Relaxed structures: BeCd3S4

A uniaxial stress strained BeCd3S4 along [110]. Positive strain is tensile. Indices refer to the conventional cell of the ordered crystal (I-42m). The atoms and the rest of the lattice relaxed, so that the only stress is the imposed one.

BeCd3S4 (I-42m), relaxed in HSE06 (VASP):
{"group": "I-42m", "cell": {"a": 5.635, "c": 11.136}, "sites": [["Be", "2b", 0, 0, 0.5], ["Cd", "2a", 0, 0, 0], ["Cd", "4d", 0, 0.5, 0.25], ["S", "8i", 0.2179, 0.2179, 0.6111]]}

BeCd3S4 (I-42m), -1% uniaxial strain along [110], relaxed in HSE06 (VASP):
{"group": "Fmm2", "cell": {"a": 7.889, "b": 7.97, "c": 11.207}, "sites": [["Be", "4a", 0, 0, 0.5001], ["Cd", "4a", 0, 0, 0.9991], ["Cd", "8b", 0.25, 0.25, 0.2495], ["S", "8c", 0, 0.2177, 0.3894], ["S", "8d", 0.2181, 0, 0.6116]]}

BeCd3S4 (I-42m), -1% uniaxial strain along [110], relaxed in PBEsol (GPAW):
{"group": "Fmm2", "cell": {"a": 7.809, "b": 7.889, "c": 11.114}, "sites": [["Be", "4a", 0, 0, 0.5], ["Cd", "4a", 0, 0, 0.9991], ["Cd", "8b", 0.25, 0.25, 0.2494], ["S", "8c", 0, 0.2191, 0.3889], ["S", "8d", 0.2194, 0, 0.6121]]}

BeCd3S4 (I-42m), -1% uniaxial strain along [110], relaxed in r2SCAN (VASP):
{"group": "Fmm2", "cell": {"a": 7.893, "b": 7.973, "c": 11.204}, "sites": [["Be", "4a", 0, 0, 0.5001], ["Cd", "4a", 0, 0, 0.999], ["Cd", "8b", 0.25, 0.25, 0.2495], ["S", "8c", 0, 0.218, 0.3892], ["S", "8d", 0.2185, 0, 0.6118]]}

BeCd3S4 (I-42m), +1% uniaxial strain along [110], relaxed in HSE06 (VASP):
{"group": "Fmm2", "cell": {"a": 7.969, "b": 8.049, "c": 11.063}, "sites": [["Be", "4a", 0, 0, 0.5], ["Cd", "4a", 0, 0, 0.9992], ["Cd", "8b", 0.25, 0.25, 0.2495], ["S", "8c", 0, 0.2178, 0.3894], ["S", "8d", 0.2181, 0, 0.6115]]}

BeCd3S4 (I-42m), +1% uniaxial strain along [110], relaxed in PBEsol (GPAW):
{"group": "Fmm2", "cell": {"a": 7.888, "b": 7.967, "c": 10.965}, "sites": [["Be", "4a", 0, 0, 0.5], ["Cd", "4a", 0, 0, 0.9992], ["Cd", "8b", 0.25, 0.25, 0.2494], ["S", "8c", 0, 0.2193, 0.3889], ["S", "8d", 0.2195, 0, 0.6121]]}

BeCd3S4 (I-42m), +1% uniaxial strain along [110], relaxed in r2SCAN (VASP):
{"group": "Fmm2", "cell": {"a": 7.973, "b": 8.053, "c": 11.053}, "sites": [["Be", "4a", 0, 0, 0.5001], ["Cd", "4a", 0, 0, 0.9991], ["Cd", "8b", 0.25, 0.25, 0.2495], ["S", "8c", 0, 0.2181, 0.3893], ["S", "8d", 0.2185, 0, 0.6117]]}

BeCd3S4 (I-42m), +2% uniaxial strain along [110], relaxed in HSE06 (VASP):
{"group": "Fmm2", "cell": {"a": 7.969, "b": 8.128, "c": 10.99}, "sites": [["Be", "4a", 0, 0, 0.5], ["Cd", "4a", 0, 0, 0.9985], ["Cd", "8b", 0.25, 0.25, 0.2489], ["S", "8c", 0, 0.2178, 0.3899], ["S", "8d", 0.2183, 0, 0.6119]]}

BeCd3S4 (I-42m), +2% uniaxial strain along [110], relaxed in PBEsol (GPAW):
{"group": "Fmm2", "cell": {"a": 7.889, "b": 8.046, "c": 10.888}, "sites": [["Be", "4a", 0, 0, 0.4999], ["Cd", "4a", 0, 0, 0.9984], ["Cd", "8b", 0.25, 0.25, 0.2489], ["S", "8c", 0, 0.2192, 0.3895], ["S", "8d", 0.2197, 0, 0.6125]]}

BeCd3S4 (I-42m), +2% uniaxial strain along [110], relaxed in r2SCAN (VASP):
{"group": "Fmm2", "cell": {"a": 7.974, "b": 8.132, "c": 10.974}, "sites": [["Be", "4a", 0, 0, 0.5001], ["Cd", "4a", 0, 0, 0.9982], ["Cd", "8b", 0.25, 0.25, 0.2489], ["S", "8c", 0, 0.218, 0.3898], ["S", "8d", 0.2187, 0, 0.6121]]}

BeCd3S4 (I-42m), +2% uniaxial strain along [110], other dimensions held, relaxed in HSE06 (VASP):
{"group": "Fmm2", "cell": {"a": 7.969, "b": 8.128, "c": 11.136}, "sites": [["Be", "4a", 0, 0, 0.5], ["Cd", "4a", 0, 0, 0.9985], ["Cd", "8b", 0.25, 0.25, 0.249], ["S", "8c", 0, 0.2178, 0.3897], ["S", "8d", 0.2185, 0, 0.612]]}

BeCd3S4 (I-42m), +2% uniaxial strain along [110], other dimensions held, relaxed in PBEsol (GPAW):
{"group": "Fmm2", "cell": {"a": 7.888, "b": 8.046, "c": 11.041}, "sites": [["Be", "4a", 0, 0, 0.4999], ["Cd", "4a", 0, 0, 0.9985], ["Cd", "8b", 0.25, 0.25, 0.2489], ["S", "8c", 0, 0.2193, 0.3893], ["S", "8d", 0.2198, 0, 0.6126]]}

BeCd3S4 (I-42m), +2% uniaxial strain along [110], other dimensions held, relaxed in r2SCAN (VASP):
{"group": "Fmm2", "cell": {"a": 7.973, "b": 8.132, "c": 11.129}, "sites": [["Be", "4a", 0, 0, 0.5002], ["Cd", "4a", 0, 0, 0.9983], ["Cd", "8b", 0.25, 0.25, 0.249], ["S", "8c", 0, 0.2181, 0.3896], ["S", "8d", 0.2189, 0, 0.6122]]}
